Relaxed structures: CuAlSSe

In CuAlSSe, a fraction x of the Al atoms was replaced by Ga. Every composition used one cell of 8 atoms with 2 of these sites, and the atoms and the lattice relaxed.

CuAlSSe (I212121), relaxed in PBEsol+U (VASP):
{"group": "I2_12_12_1", "cell": {"a": 5.415, "b": 5.435, "c": 10.702}, "sites": [["Al", "4c", 0, 0.25, 0.6205], ["Cu", "4c", 0, 0.25, 0.111], ["S", "4b", 0.25, 0.0091, 0.5], ["Se", "4a", 0.2439, 0.5, 0.25]]}

CuAlSSe (I212121), relaxed in WC (SIESTA):
{"group": "I2_12_12_1", "cell": {"a": 5.441, "b": 5.457, "c": 10.834}, "sites": [["Al", "4c", 0, 0.25, 0.6202], ["Cu", "4c", 0, 0.25, 0.1077], ["S", "4b", 0.25, 0.0081, 0.5], ["Se", "4a", 0.2438, 0.5, 0.25]]}

Cu2AlGaS2Se2 (C2), relaxed in PBEsol+U (VASP):
{"group": "C2", "cell": {"a": 7.679, "b": 10.721, "c": 5.413, "beta": 134.81}, "sites": [["Al", "2a", 0, 0.8699, 0], ["Cu", "2a", 0, 0.3615, 0], ["Cu", "2b", 0, 0.1405, 0.5], ["Ga", "2b", 0, 0.6275, 0.5], ["S", "4c", 0.2431, 0.751, 0.9935], ["Se", "4c", 0.2474, 0.9993, 0.5066]]}

Cu2AlGaS2Se2 (C2), relaxed in WC (SIESTA):
{"group": "C2", "cell": {"a": 7.718, "b": 10.87, "c": 5.443, "beta": 134.82}, "sites": [["Al", "2a", 0, 0.8694, 0], ["Cu", "2a", 0, 0.3588, 0], ["Cu", "2b", 0, 0.1437, 0.5], ["Ga", "2b", 0, 0.6278, 0.5], ["S", "4c", 0.245, 0.7511, 0.9957], ["Se", "4c", 0.2466, 0.999, 0.5064]]}

CuGaSSe (I212121), relaxed in PBEsol+U (VASP):
{"group": "I2_12_12_1", "cell": {"a": 5.408, "b": 5.46, "c": 10.75}, "sites": [["Cu", "4c", 0, 0.25, 0.1102], ["Ga", "4c", 0, 0.25, 0.6219], ["S", "4b", 0.25, 0.0046, 0.5], ["Se", "4a", 0.2378, 0.5, 0.25]]}

CuGaSSe (I212121), relaxed in WC (SIESTA):
{"group": "I2_12_12_1", "cell": {"a": 5.441, "b": 5.494, "c": 10.913}, "sites": [["Cu", "4c", 0, 0.25, 0.1077], ["Ga", "4c", 0, 0.25, 0.6213], ["S", "4b", 0.25, 0.0017, 0.5], ["Se", "4a", 0.2368, 0.5, 0.25]]}
